TiVGe (Ima2)

This crystal was derived from TiNbGe (Ima2) by replacing Nb by V.

How was it computed?
The geometry is from r2SCAN (our DFT code, 500 eV cutoff) under symmetry constraints. Values from PBEsol (our DFT code) follow a separate relaxation.

Computing times, on virtual CPUs of a shared AMD EPYC server
Method | k-points | One run
r2SCAN (our DFT code) | 9×9×9 | 85 s on 1 CPU
PBEsol (our DFT code) | 9×9×9 | 56 s on 1 CPU
r2SCAN+D3(BJ) (our DFT code) | 9×9×9 | 60 s on 1 CPU
MS0 (VASP) | 9×9×9 | not given
HSE06 (our DFT code) | 7×7×7 | 59 s on 4 CPUs
PBEsol+DMFT (w2dynamics) | 8×8×8 | not given
One run is the wall time to compute the 6-atom cell from scratch, at fixed geometry with those k-points, plus any analysis of its bands, orbitals and charges, which differs between methods. DMFT's k-points and times are for primitive cells, which can have fewer atoms, and one run covers its bands and all the iterations of its loop.

The plasma energy is the unscreened one, from the bands' slopes on the Fermi surface, which was sampled on a fine grid of its own, and not on the k-mesh. It is not the plasmon's energy, which is shifted by transitions between bands. Among metals that have been measured, Drude fits to optical data mostly come within 10% of such values for simple and noble metals. They are up to about 40% lower for transition metals and their compounds, and lower still for strongly correlated ones. The mean over directions is a root mean square. The resistivity is only the part that phonons cause in a perfect, ordered crystal, by the Boltzmann equation with harmonic phonons and no thermal expansion. In tests, half of 74 compounds measured 1.1 to 2 times r2SCAN's value, or 1.2 to 2.1 times PBEsol's, in part from their defects. A quarter measured more, carbides often several times as much, and a few about a third less than was computed. The mean over directions is the inverse of the mean conductivity, and is near a polycrystal's value.

Where are the atoms?
The crystal is orthorhombic (Ima2). Its primitive cell in extended XYZ format, in Å:
6
Lattice="-2.5269 2.9899 2.9723 2.5269 -2.9899 2.9723 2.5269 2.9899 -2.9723" pbc="T T T"
Ti 3.79 0.878 0.043
Ti -1.263 2.112 3.015
Ge 0 0 3.866
Ge 0 2.99 0.894
V 1.263 0.958 1.851
V 1.263 2.032 -1.121

What does the calculation predict?
Method | Formation energy (eV/atom) | Volume per atom (Å³) | Resistivity from phonons at 300 K (mean over directions), in μΩ cm | Drude plasma energy (mean over directions), in eV
r2SCAN | −0.409 | 14.97 | 49.8 | 3.21
PBEsol | −0.429 | 14.67 | 42.7 | 3.15

It has no band gap in r2SCAN, and the states at the Fermi level are mainly V d and Ti d. It has none in HSE06 either. Dynamical mean-field theory (PBEsol+DMFT in w2dynamics; U = 3.7 eV and J = 0.57 eV on Ti d; U = 4.9 eV and J = 0.64 eV on V d) describes the paramagnet at 600 K. Such results depend on U and J. The paramagnet is a Fermi liquid. It has a mass enhancement of 1.3 and no large unscreened d moment.

What is known of its stability?
At 0 K, r2SCAN finds no imaginary vibration in a supercell of 48 atoms.